Relaxed structures: TiTa2W4

In TiTa2W4, every W atom was replaced by Nb or Mo. Each began in the structure of TiTa2W4, and the atoms and the lattice relaxed within its symmetry.

TiTa2W4 (C2/m), relaxed in PBEsol (GPAW):
{"group": "C2/m", "cell": {"a": 10.071, "b": 3.177, "c": 7.146, "beta": 97.55}, "sites": [["Ta", "4i", 0.2178, 0.5, 0.649], ["Ti", "2c", 0, 0, 0.5], ["W", "4i", 0.0692, 0.5, 0.2094], ["W", "4i", 0.1408, 0, 0.9306]]}

TiTa2Nb4 (C2/m), relaxed in PBEsol (GPAW):
{"group": "C2/m", "cell": {"a": 10.16, "b": 3.275, "c": 7.405, "beta": 99.2}, "sites": [["Nb", "4i", 0.0654, 0.5, 0.214], ["Nb", "4i", 0.144, 0, 0.9273], ["Ta", "4i", 0.2214, 0.5, 0.643], ["Ti", "2c", 0, 0, 0.5]]}

TiTa2Mo4 (C2/m), relaxed in PBEsol (GPAW):
{"group": "C2/m", "cell": {"a": 10.052, "b": 3.161, "c": 7.094, "beta": 97.11}, "sites": [["Mo", "4i", 0.0693, 0.5, 0.2089], ["Mo", "4i", 0.1403, 0, 0.9312], ["Ta", "4i", 0.2185, 0.5, 0.6514], ["Ti", "2c", 0, 0, 0.5]]}

TiTa2Nb4 (C2/m), held on the lattice of TiTa2W4, relaxed in r2SCAN (VASP):
{"group": "C2/m", "cell": {"a": 10.135, "b": 3.2, "c": 7.2, "beta": 97.56}, "sites": [["Nb", "4i", 0.0668, 0.5, 0.2142], ["Nb", "4i", 0.1431, 0, 0.9284], ["Ta", "4i", 0.2189, 0.5, 0.6435], ["Ti", "2c", 0, 0, 0.5]]}

TiTa2Nb4 (C2/m), held on the lattice of TiTa2W4, relaxed in PBEsol (GPAW):
{"group": "C2/m", "cell": {"a": 10.071, "b": 3.177, "c": 7.146, "beta": 97.54}, "sites": [["Nb", "4i", 0.0673, 0.5, 0.2149], ["Nb", "4i", 0.143, 0, 0.9289], ["Ta", "4i", 0.218, 0.5, 0.6435], ["Ti", "2c", 0, 0, 0.5]]}
